Relaxed structures: Zr2WMoS8

Hydrostatic pressure was applied to Zr2WMoS8. The atoms and the lattice relaxed at each pressure.

Zr2WMoS8 (P3m1), at 1 GPa, relaxed in PBE+D3(BJ) (VASP):
{"group": "P3m1", "cell": {"a": 3.321, "c": 23.787}, "sites": [["Mo", "1b", "1/3", "2/3", 0.6269], ["S", "1a", 0, 0, 0.0542], ["S", "1a", 0, 0, 0.1915], ["S", "1a", 0, 0, 0.5634], ["S", "1a", 0, 0, 0.6901], ["S", "1b", "1/3", "2/3", 0.309], ["S", "1b", "1/3", "2/3", 0.4463], ["S", "1b", "1/3", "2/3", 0.809], ["S", "1b", "1/3", "2/3", 0.9364], ["W", "1a", 0, 0, 0.8727], ["Zr", "1a", 0, 0, 0.3774], ["Zr", "1b", "1/3", "2/3", 0.1231]]}

Zr2WMoS8 (P3m1), at 2 GPa, relaxed in PBE+D3(BJ) (VASP):
{"group": "P3m1", "cell": {"a": 3.31, "c": 23.519}, "sites": [["Mo", "1b", "1/3", "2/3", 0.6267], ["S", "1a", 0, 0, 0.0535], ["S", "1a", 0, 0, 0.1924], ["S", "1a", 0, 0, 0.5626], ["S", "1a", 0, 0, 0.6908], ["S", "1b", "1/3", "2/3", 0.3081], ["S", "1b", "1/3", "2/3", 0.447], ["S", "1b", "1/3", "2/3", 0.8083], ["S", "1b", "1/3", "2/3", 0.9372], ["W", "1a", 0, 0, 0.8727], ["Zr", "1a", 0, 0, 0.3773], ["Zr", "1b", "1/3", "2/3", 0.1232]]}

Zr2WMoS8 (P3m1), at 3 GPa, relaxed in PBE+D3(BJ) (VASP):
{"group": "P3m1", "cell": {"a": 3.3, "c": 23.287}, "sites": [["Mo", "1b", "1/3", "2/3", 0.6266], ["S", "1a", 0, 0, 0.053], ["S", "1a", 0, 0, 0.1933], ["S", "1a", 0, 0, 0.5618], ["S", "1a", 0, 0, 0.6913], ["S", "1b", "1/3", "2/3", 0.3073], ["S", "1b", "1/3", "2/3", 0.4476], ["S", "1b", "1/3", "2/3", 0.8077], ["S", "1b", "1/3", "2/3", 0.9379], ["W", "1a", 0, 0, 0.8728], ["Zr", "1a", 0, 0, 0.3772], ["Zr", "1b", "1/3", "2/3", 0.1234]]}
